Relaxed structures: Cd2TeSe

In Cd2TeSe, a fraction x of the Cd atoms was replaced by Zn. Every composition used one cell of 8 atoms with 4 of these sites, and the atoms and the lattice relaxed.

Cd2TeSe (P-4m2), relaxed in PBE+U+D3(BJ) (our DFT code):
{"group": "P-4m2", "cell": {"a": 4.472, "c": 6.298}, "sites": [["Cd", "2g", 0, 0.5, 0.2323], ["Se", "1a", 0, 0, 0], ["Te", "1c", 0.5, 0.5, 0.5]]}

ZnCd3Te2Se2 (Fmm2), relaxed in r2SCAN (our DFT code):
{"group": "Fmm2", "cell": {"a": 8.797, "b": 8.867, "c": 12.398}, "sites": [["Cd", "4a", 0, 0, 0.0067], ["Cd", "8b", 0.25, 0.25, 0.2405], ["Se", "8d", 0.2367, 0, 0.6199], ["Te", "8c", 0, 0.2367, 0.3811], ["Zn", "4a", 0, 0, 0.5103]]}

ZnCdTeSe (Pmm2), relaxed in PBE+U+D3(BJ) (our DFT code):
{"group": "Pmm2", "cell": {"a": 4.277, "b": 4.329, "c": 6.136}, "sites": [["Cd", "1a", 0, 0, 0.0194], ["Se", "1b", 0, 0.5, 0.2691], ["Te", "1c", 0.5, 0, 0.7276], ["Zn", "1d", 0.5, 0.5, 0.4839]]}

ZnCdTeSe (Pmm2), relaxed in PBEsol (SIESTA):
{"group": "Pmm2", "cell": {"a": 4.289, "b": 4.34, "c": 6.118}, "sites": [["Cd", "1c", 0.5, 0, 0.0198], ["Se", "1d", 0.5, 0.5, 0.2689], ["Te", "1a", 0, 0, 0.7285], ["Zn", "1b", 0, 0.5, 0.4827]]}

Zn3CdTe2Se2 (Fmm2), relaxed in r2SCAN (our DFT code):
{"group": "Fmm2", "cell": {"a": 8.492, "b": 8.534, "c": 11.946}, "sites": [["Cd", "4a", 0, 0, 0.9906], ["Se", "8c", 0, 0.2363, 0.37], ["Te", "8d", 0.2378, 0, 0.6308], ["Zn", "4a", 0, 0, 0.4902], ["Zn", "8b", 0.25, 0.25, 0.2588]]}

Zn2TeSe (P-4m2), relaxed in PBE (VASP):
{"group": "P-4m2", "cell": {"a": 4.22, "c": 5.949}, "sites": [["Se", "1a", 0, 0, 0], ["Te", "1c", 0.5, 0.5, 0.5], ["Zn", "2g", 0, 0.5, 0.2324]]}

Zn2TeSe (P-4m2), relaxed in PBEsol (SIESTA):
{"group": "P-4m2", "cell": {"a": 4.188, "c": 5.892}, "sites": [["Se", "1a", 0, 0, 0], ["Te", "1c", 0.5, 0.5, 0.5], ["Zn", "2g", 0, 0.5, 0.2306]]}
